Computed properties of Cd2ZnNAs (P21/m)

This crystal was modelled from Ca2ZnNAs (P21/m) by replacing Ca by Cd.

Method
r2SCAN: meta-GGA DFT (VASP), gave the structure
PBEsol: plane-wave DFT (VASP), relaxed for itself
PET-MAD-S 1.6: machine-learned potential, relaxed for itself

Computing times, on virtual CPUs of a shared Intel Xeon server
Method | k-points | One run
r2SCAN (VASP) | 6×9×5 | not given
r2SCAN (GPAW) | 6×9×5 | 13 min on 8 CPUs
PBEsol (VASP) | 6×9×5 | not given
HSE06 (VASP) | 3×5×3 | not given
PET-MAD-S 1.6 | n/a | under 1 s on 1 CPU
One run is the wall time to compute the 10-atom cell from scratch, at fixed geometry with those k-points, plus any analysis of its bands, orbitals and charges, which differs between methods.

A machine-learned potential finds that this structure, once disturbed, distorts and gains at least 80 meV per atom. The density of states is a broadened average over interpolated bands, and can be 20% or more from the value at the Fermi level itself.

Structure
The crystal is monoclinic (P21/m). Its primitive cell in POSCAR format:
Cd2ZnNAs
1.0
6.7503 0 0.1559
0 3.6683 0
-2.2438 0 7.2172
N Cd Zn As
2 4 2 2
Direct
0.8121 0.75 0.8332
0.1879 0.25 0.1668
0.1622 0.75 0.3699
0.8378 0.25 0.6301
0.1743 0.75 0.9513
0.8257 0.25 0.0487
0.5177 0.75 0.7579
0.4823 0.25 0.2421
0.7297 0.75 0.3173
0.2703 0.25 0.6827

Properties
Property | r2SCAN | PBEsol | PET-MAD-S 1.6
Formation energy (eV/atom) | 0.146 | 0.229 | 0.117
Volume per atom (Å³) | 18.00 | 17.65 | 17.74
Density of states within 0.4 eV of E_F (states/eV per atom) | 0.15 | 0.19 | n/a

It has no band gap in r2SCAN.

Stability
At 0 K, PET-MAD-S 1.6 finds it unstable, with imaginary vibration at the zone centre (down to 93i cm⁻¹). In r2SCAN it is unstable against its elements.